Relaxed structures: HfVSe4

In a sheet of HfVSe4, every Se atom was replaced by S or Te. Each began in the structure of HfVSe4, and the atoms and the in-plane lattice relaxed within its symmetry.

A sheet of HfVS4, held on the lattice of HfVSe4, spin-polarized, relaxed in PBEsol (GPAW):
6
Lattice="3.5136 0 0 0 6.1029 0 0 0 16.2313" pbc="T T F"
S 1.757 0.915 6.747
S 0 4.16 6.685
V 0 0 8.116
Hf 1.757 3.051 8.116
S 0 1.943 9.547
S 1.757 5.188 9.485
